Relaxed structures: GeSi15

In GeSi15, one Si atom in 30 (site 10 of 11) was replaced by B or P. All runs used one cell of 32 atoms, in which the atoms and the lattice relaxed.

GeSi15 (Amm2), relaxed in PBEsol (GPAW):
{"group": "Amm2", "cell": {"a": 3.861, "b": 7.722, "c": 21.774}, "sites": [["Ge", "2a", 0, 0, 0.2499], ["Si", "2a", 0, 0, 0.0007], ["Si", "2a", 0, 0, 0.4993], ["Si", "2a", 0, 0, 0.7501], ["Si", "2b", 0.5, 0, 0.1853], ["Si", "2b", 0.5, 0, 0.4371], ["Si", "2b", 0.5, 0, 0.6877], ["Si", "2b", 0.5, 0, 0.9385], ["Si", "4d", 0, 0.2463, 0.8135], ["Si", "4d", 0, 0.2486, 0.5622], ["Si", "4e", 0.5, 0.2483, 0.6244], ["Si", "4e", 0.5, 0.2485, 0.8756]]}

B substituting for Si (site 10 of 11) in GeSi15 (Amm2), 1 in 30, relaxed in PBEsol (GPAW):
32
Lattice="0 7.6161 0 7.6243 0 0 -3.8122 3.8081 -10.849" pbc="T T T"
Si -1.868 3.808 -10.767
Si 1.868 3.808 -10.767
Si -1.847 5.754 -9.447
Si 1.847 5.754 -9.447
Si -1.847 9.478 -9.447
Si 1.847 9.478 -9.447
Si 3.812 5.752 -8.158
Si 3.812 9.481 -8.158
Si 0 5.929 -7.978
Si 0 9.304 -7.978
Si 0 3.808 -6.879
Si 3.812 3.808 -6.834
B 0 7.616 -6.775
Si 3.812 7.616 -6.73
Si -1.703 7.616 -5.6
Si 1.703 7.616 -5.6
Ge -1.882 3.808 -5.414
Ge 1.882 3.808 -5.414
Si 1.875 1.811 -4.096
Si 5.749 1.811 -4.096
Si 1.875 5.805 -4.096
Si 5.749 5.805 -4.096
Si 3.812 1.853 -2.767
Si 3.812 5.763 -2.767
Si 0 1.873 -2.686
Si 0 5.744 -2.686
Si 0 3.808 -1.365
Si 3.812 3.808 -1.442
Si 0 7.616 -1.254
Si 3.812 7.616 -1.332
Si 1.925 3.808 -0.03
Si 5.7 3.808 -0.03

P substituting for Si (site 10 of 11) in GeSi15 (Amm2), 1 in 30, relaxed in PBEsol (GPAW):
32
Lattice="0 7.7136 0 7.7168 0 0 -3.8584 3.8568 -10.8139" pbc="T T T"
Si -1.903 3.857 -10.766
Si 1.903 3.857 -10.766
Si -1.926 5.819 -9.461
Si 1.926 5.819 -9.461
Si -1.926 9.608 -9.461
Si 1.926 9.608 -9.461
Si 0 5.801 -8.112
Si 3.858 5.793 -8.129
Si 0 9.626 -8.112
Si 3.858 9.634 -8.129
Si 0 3.857 -6.779
Si 3.858 3.857 -6.81
P 0 7.714 -6.757
Si 3.858 7.714 -6.785
Ge 1.936 3.857 -5.401
Ge 5.781 3.857 -5.401
Si -1.926 7.714 -5.421
Si 1.926 7.714 -5.421
Si 1.906 1.894 -4.038
Si 5.81 1.894 -4.038
Si 1.906 5.819 -4.038
Si 5.81 5.819 -4.038
Si 0 1.903 -2.668
Si 3.858 1.89 -2.722
Si 0 5.811 -2.668
Si 3.858 5.824 -2.722
Si 0 3.857 -1.362
Si 3.858 3.857 -1.411
Si 0 7.714 -1.279
Si 3.858 7.714 -1.329
Si 1.942 3.857 -0.038
Si 5.774 3.857 -0.038
